Relaxed structures: SnSi3

In SnSi3, one Sn atom in 8 was replaced by Al or Bi. All runs used one cell of 32 atoms, in which the atoms and the lattice relaxed.

Al substituting for Sn in SnSi3 (P-4m2), 1 in 8, relaxed in r2SCAN (VASP):
{"group": "I-42m", "cell": {"a": 11.341, "c": 11.507}, "sites": [["Al", "2a", 0, 0, 0], ["Si", "8i", 0.1187, 0.1187, 0.1331], ["Si", "8i", 0.1258, 0.1258, 0.6376], ["Si", "16j", 0.001, 0.2487, 0.2488], ["Si", "16j", 0.1254, 0.3745, 0.8621], ["Sn", "2b", 0, 0, 0.5], ["Sn", "4c", 0, 0.5, 0], ["Sn", "8i", 0.2477, 0.2477, 0.0012]]}

Al substituting for Sn in SnSi3 (P-4m2), 1 in 8, relaxed in PBEsol (GPAW):
{"group": "I-42m", "cell": {"a": 11.324, "c": 11.478}, "sites": [["Al", "2a", 0, 0, 0], ["Si", "8i", 0.1186, 0.1186, 0.1332], ["Si", "8i", 0.1258, 0.1258, 0.6374], ["Si", "16j", 0.0012, 0.2487, 0.249], ["Si", "16j", 0.1253, 0.3744, 0.8622], ["Sn", "2b", 0, 0, 0.5], ["Sn", "4c", 0, 0.5, 0], ["Sn", "8i", 0.2476, 0.2476, 0.0014]]}

Bi substituting for Sn in SnSi3 (P-4m2), 1 in 8, relaxed in r2SCAN (VASP):
{"group": "I-42m", "cell": {"a": 11.393, "c": 11.578}, "sites": [["Bi", "2a", 0, 0, 0], ["Si", "8i", 0.1252, 0.1252, 0.6371], ["Si", "8i", 0.13, 0.13, 0.1435], ["Si", "16j", 0.0011, 0.251, 0.7486], ["Si", "16j", 0.1245, 0.3751, 0.8624], ["Sn", "2b", 0, 0, 0.5], ["Sn", "4c", 0, 0.5, 0], ["Sn", "8i", 0.2495, 0.2495, 0.4987]]}
